Relaxed structures: SnGeO2

In SnGeO2, every Sn atom was replaced by Mg, Cu or Zn. Each began in the structure of SnGeO2, and the atoms and the lattice relaxed within its symmetry.

ZnGeO2 (P4/nmm), held on the lattice of SnGeO2, relaxed in rev-vdW-DF2 (VASP):
{"group": "P4/nmm", "origin": 2, "cell": {"a": 3.73, "c": 9.278}, "sites": [["Ge", "2c", 0.25, 0.25, 0.2073], ["O", "4f", 0.25, 0.75, 0.3163], ["Zn", "2c", 0.25, 0.25, 0.6132]]}
